Monoclinic MnFe2Pd3Ni6 from first principles

The starting structure is that of Ni3Fe (Pm-3m), with 1/3 of the Fe replaced by Mn and 1/3 of the Ni replaced by Pd in one ordered arrangement.

How was it computed?
PBEsol: plane-wave DFT, gave the structure
MACE-MPA-0: machine-learned potential, relaxed for itself

Computing times, on virtual CPUs of a shared Intel Xeon (Granite Rapids) server
Method | k-points | One run
PBEsol | 7×9×4 | 1.7 min on 16 CPUs
MACE-MPA-0 | n/a | under 1 s on 1 CPU
One run is the wall time to compute the 12-atom cell from scratch, at fixed geometry with those k-points, plus any analysis of its bands, orbitals and charges, which differs between methods.

The density of states is a broadened average over interpolated bands, and can be 20% or more from the value at the Fermi level itself. The formation energy's elemental references include antiferromagnetic fcc Mn. Bulk MnFe2Pd3Ni6 was computed with parallel spins. At its relaxed geometry under PBEsol, one antiparallel start ends about 65 meV per magnetic atom higher, and no other order was tried.

Where are the atoms?
The crystal is monoclinic (Pm). Its primitive cell in extended XYZ format, in Å:
12
Lattice="-1.6249 0 -4.8753 0 3.6183 0 8.0959 0 0.0044" pbc="T T T"
Mn 8.047 0 0
Fe 4.913 0 -1.557
Fe 1.651 0 -3.287
Ni 6.405 1.809 -0.802
Ni 3.97 0 -4.064
Ni 3.245 1.809 -2.476
Ni 2.476 1.809 -4.839
Ni 0.032 1.809 -4.049
Ni 7.267 0 -2.45
Pd 5.641 1.809 -3.234
Pd 2.51 0 -0.803
Pd 0.766 1.809 -1.659

What does the calculation predict?
Property | PBEsol | MACE-MPA-0
Formation energy (eV/atom) | −0.065 | −0.084
Spin moment per atom (μB) | 1.19 | n/a
Volume per atom (Å³) | 11.90 | 12.57
Bulk modulus (GPa) | n/a | 180
Density of states within 0.4 eV of E_F (states/eV per atom) | 0.78 | n/a

It has no band gap in PBEsol, and the states at the Fermi level are mainly Ni d.

What is known of its stability?
At 0 K, MACE-MPA-0 finds no imaginary vibration in a supercell of 48 atoms.